Relaxed structures: Pd3TeS3Se2

In Pd3TeS3Se2, every Te atom was replaced by Nb or W. Each began in the structure of Pd3TeS3Se2, and the atoms and the lattice relaxed within its symmetry.

Pd3TeS3Se2 (Cm), relaxed in r2SCAN (our DFT code):
{"group": "Cm", "cell": {"a": 11.814, "b": 3.726, "c": 8.086, "beta": 94.28}, "sites": [["Pd", "2a", 0.1178, 0, 0.2173], ["Pd", "2a", 0.279, 0.5, 0.5459], ["Pd", "2a", 0.4481, 0, 0.8915], ["S", "2a", 0.1435, 0.5, 0.0265], ["S", "2a", 0.3083, 0, 0.3539], ["S", "2a", 0.4673, 0.5, 0.6975], ["Se", "2a", 0.0816, 0.5, 0.4138], ["Se", "2a", 0.418, 0.5, 0.0912], ["Te", "2a", 0.2364, 0, 0.7626]]}

Pd3TeS3Se2 (Cm), relaxed in PBEsol (our DFT code):
{"group": "Cm", "cell": {"a": 11.316, "b": 3.705, "c": 7.927, "beta": 91.34}, "sites": [["Pd", "2a", 0.1168, 0, 0.2194], ["Pd", "2a", 0.2808, 0.5, 0.5428], ["Pd", "2a", 0.4493, 0, 0.8906], ["S", "2a", 0.146, 0.5, 0.0266], ["S", "2a", 0.313, 0, 0.3479], ["S", "2a", 0.4724, 0.5, 0.6933], ["Se", "2a", 0.0761, 0.5, 0.4207], ["Se", "2a", 0.4123, 0.5, 0.0944], ["Te", "2a", 0.2333, 0, 0.7643]]}

Pd3TeS3Se2 (Cm), relaxed in r2SCAN+D3(BJ)+SOC (our DFT code):
{"group": "Cm", "cell": {"a": 11.567, "b": 3.709, "c": 8.003, "beta": 93.0}, "sites": [["Pd", "2a", 0.1173, 0, 0.2184], ["Pd", "2a", 0.2796, 0.5, 0.5446], ["Pd", "2a", 0.4485, 0, 0.8914], ["S", "2a", 0.1455, 0.5, 0.0259], ["S", "2a", 0.311, 0, 0.3505], ["S", "2a", 0.4703, 0.5, 0.695], ["Se", "2a", 0.0785, 0.5, 0.4174], ["Se", "2a", 0.415, 0.5, 0.0932], ["Te", "2a", 0.2345, 0, 0.7637]]}

Pd3TeS3Se2 (Cm), relaxed in OFR2 (VASP):
{"group": "Cm", "cell": {"a": 11.547, "b": 3.71, "c": 7.99, "beta": 92.84}, "sites": [["Pd", "2a", 0.1169, 0, 0.2187], ["Pd", "2a", 0.2798, 0.5, 0.5447], ["Pd", "2a", 0.4486, 0, 0.891], ["S", "2a", 0.1449, 0.5, 0.0264], ["S", "2a", 0.3108, 0, 0.3505], ["S", "2a", 0.4706, 0.5, 0.6945], ["Se", "2a", 0.0785, 0.5, 0.4179], ["Se", "2a", 0.4148, 0.5, 0.0929], ["Te", "2a", 0.2351, 0, 0.7634]]}

Pd3TeS3Se2 (Cm), relaxed in HSE06 (our DFT code):
{"group": "Cm", "cell": {"a": 11.799, "b": 3.703, "c": 8.071, "beta": 94.72}, "sites": [["Pd", "2a", 0.1179, 0, 0.2168], ["Pd", "2a", 0.2787, 0.5, 0.5461], ["Pd", "2a", 0.4484, 0, 0.8915], ["S", "2a", 0.1429, 0.5, 0.0282], ["S", "2a", 0.3071, 0, 0.3555], ["S", "2a", 0.4657, 0.5, 0.6993], ["Se", "2a", 0.083, 0.5, 0.4115], ["Se", "2a", 0.4189, 0.5, 0.0896], ["Te", "2a", 0.2373, 0, 0.7614]]}

Pd3WS3Se2 (Cm), unstable to distortion according to a learned potential, relaxed in PBEsol (our DFT code):
{"group": "Cm", "cell": {"a": 11.671, "b": 3.189, "c": 8.826, "beta": 94.2}, "sites": [["Pd", "2a", 0.0842, 0, 0.2326], ["Pd", "2a", 0.273, 0.5, 0.5265], ["Pd", "2a", 0.4893, 0, 0.9737], ["S", "2a", 0.1856, 0.5, 0.8985], ["S", "2a", 0.2833, 0, 0.3104], ["S", "2a", 0.4349, 0.5, 0.7099], ["Se", "2a", 0.0673, 0.5, 0.4443], ["Se", "2a", 0.3888, 0.5, 0.1312], ["W", "2a", 0.2935, 0, 0.773]]}

Pd3WS3Se2 (Cm), unstable to distortion according to a learned potential, relaxed in r2SCAN+D3(BJ)+SOC (our DFT code):
{"group": "Cm", "cell": {"a": 11.775, "b": 3.231, "c": 8.855, "beta": 94.35}, "sites": [["Pd", "2a", 0.0876, 0, 0.2343], ["Pd", "2a", 0.2718, 0.5, 0.5269], ["Pd", "2a", 0.4857, 0, 0.972], ["S", "2a", 0.1847, 0.5, 0.8954], ["S", "2a", 0.2861, 0, 0.3112], ["S", "2a", 0.4314, 0.5, 0.7132], ["Se", "2a", 0.0681, 0.5, 0.4436], ["Se", "2a", 0.394, 0.5, 0.1326], ["W", "2a", 0.2906, 0, 0.7707]]}

Pd3WS3Se2 (Cm), unstable to distortion according to a learned potential, relaxed in OFR2 (VASP):
{"group": "Cm", "cell": {"a": 11.763, "b": 3.23, "c": 8.872, "beta": 94.68}, "sites": [["Pd", "2a", 0.0863, 0, 0.2346], ["Pd", "2a", 0.2719, 0.5, 0.5276], ["Pd", "2a", 0.4862, 0, 0.9735], ["S", "2a", 0.185, 0.5, 0.8941], ["S", "2a", 0.2849, 0, 0.313], ["S", "2a", 0.433, 0.5, 0.7128], ["Se", "2a", 0.0682, 0.5, 0.4425], ["Se", "2a", 0.3924, 0.5, 0.1312], ["W", "2a", 0.292, 0, 0.7707]]}

Pd3WS3Se2 (Cm), unstable to distortion according to a learned potential, relaxed in HSE06 (our DFT code):
{"group": "Cm", "cell": {"a": 11.84, "b": 3.212, "c": 8.963, "beta": 94.99}, "sites": [["Pd", "2a", 0.0871, 0, 0.2347], ["Pd", "2a", 0.2754, 0.5, 0.5272], ["Pd", "2a", 0.4813, 0, 0.9731], ["S", "2a", 0.1849, 0.5, 0.8924], ["S", "2a", 0.2855, 0, 0.3085], ["S", "2a", 0.4297, 0.5, 0.7176], ["Se", "2a", 0.0733, 0.5, 0.4416], ["Se", "2a", 0.3929, 0.5, 0.1352], ["W", "2a", 0.2898, 0, 0.7698]]}
